Relaxed structures: InBP2

Films of InBP2 with (11-20) faces were cut to different thicknesses. Each has the bulk's composition, and bare surfaces. Indices refer to the conventional cell of the ordered crystal (P3m1). The in-plane lattice was held at the bulk's, and all atoms relaxed.

The (11-20) surface of InBP2 (P3m1), 3.6 Å film, relaxed in PBEsol (VASP):
8
Lattice="6.3108 0 0 0 6.2353 0 0 0 14.8003" pbc="T T F"
P 4.438 5.064 6.081
P 0.604 3.264 6.85
B 6.079 4.968 7.055
In 3.079 3.332 7.187
In 3.079 0.215 7.613
B 6.079 1.85 7.745
P 0.604 0.146 7.95
P 4.438 1.946 8.719

The (11-20) surface of InBP2 (P3m1), 5.4 Å film, relaxed in PBEsol (VASP):
12
Lattice="6.3108 0 0 0 6.2353 0 0 0 16.6007" pbc="T T F"
P 4.486 5.338 6.164
P 0.466 3.106 6.599
In 3.01 3.36 6.567
B 6.102 4.895 7.062
P 0.594 0.002 8.3
B 0.011 2.073 8.3
P 4.337 2.082 8.3
In 3.221 6.093 8.3
B 6.102 4.895 9.538
P 0.466 3.106 10.001
In 3.01 3.36 10.033
P 4.486 5.338 10.437

The (11-20) surface of InBP2 (P3m1), 7.2 Å film, relaxed in PBEsol (VASP):
16
Lattice="6.3108 0 0 0 6.2353 0 0 0 18.401" pbc="T T F"
P 4.489 5.314 6.029
In 3.043 3.387 6.625
P 0.511 3.131 6.762
B 6.058 4.922 7.032
In 3.143 6.166 8.045
P 4.308 2.098 8.32
P 0.553 6.205 8.31
B 6.295 2.033 8.388
B 6.295 5.151 10.013
P 0.553 3.087 10.091
P 4.308 5.216 10.081
In 3.143 3.048 10.356
B 6.058 1.804 11.369
P 0.511 0.013 11.639
In 3.043 0.269 11.776
P 4.489 2.196 12.372
